Relaxed structures: AuAgF6

In AuAgF6, one Au atom in 4 was replaced by Zn, Cd or Hg. All runs used one cell of 32 atoms, in which the atoms and the lattice relaxed.

AuAgF6 (R-3), relaxed in PBEsol (GPAW):
{"group": "R-3", "cell": {"a": 5.68, "c": 14.409}, "sites": [["Ag", "3a", 0, 0, 0], ["Au", "3b", 0, 0, 0.5], ["F", "18f", 0.013, 0.4283, 0.2472]]}

AuAgF6 (R-3), relaxed in r2SCAN (VASP):
{"group": "R-3", "cell": {"a": 5.553, "c": 14.661}, "sites": [["Ag", "3a", 0, 0, 0], ["Au", "3b", 0, 0, 0.5], ["F", "18f", 0.0202, 0.6079, 0.2449]]}

Cd substituting for Au in AuAgF6 (R-3), 1 in 4, relaxed in PBEsol (GPAW):
{"group": "R-3", "cell": {"a": 11.177, "c": 14.45}, "sites": [["Ag", "3a", 0, 0, 0], ["Ag", "9e", 0, 0.5, 0], ["Au", "9d", 0, 0.5, 0.5], ["Cd", "3b", 0, 0, 0.5], ["F", "18f", 0.0046, 0.7041, 0.7551], ["F", "18f", 0.0086, 0.2048, 0.7521], ["F", "18f", 0.0414, 0.8679, 0.915], ["F", "18f", 0.0428, 0.1758, 0.4123]]}

Cd substituting for Au in AuAgF6 (R-3), 1 in 4, relaxed in r2SCAN (VASP) (doubtful: it relaxed to a cell whose proportions differ from the given one's by over 8%):
{"group": "R-3", "cell": {"a": 10.586, "c": 15.02}, "sites": [["Ag", "3a", 0, 0, 0], ["Ag", "9e", 0, 0.5, 0], ["Au", "9d", 0, 0.5, 0.5], ["Cd", "3b", 0, 0, 0.5], ["F", "18f", 0.0056, 0.6897, 0.7583], ["F", "18f", 0.0108, 0.1846, 0.7597], ["F", "18f", 0.0217, 0.175, 0.41], ["F", "18f", 0.0283, 0.8474, 0.9146]]}

Hg substituting for Au in AuAgF6 (R-3), 1 in 4, spin-polarized, relaxed in PBEsol (GPAW):
{"group": "R-3", "cell": {"a": 11.292, "c": 14.491}, "sites": [["Ag", "3a", 0, 0, 0], ["Ag", "9e", 0, 0.5, 0], ["Au", "9d", 0, 0.5, 0.5], ["F", "18f", 0.0025, 0.7079, 0.7571], ["F", "18f", 0.0098, 0.2101, 0.7512], ["F", "18f", 0.043, 0.175, 0.4115], ["F", "18f", 0.0477, 0.8744, 0.9153], ["Hg", "3b", 0, 0, 0.5]]}
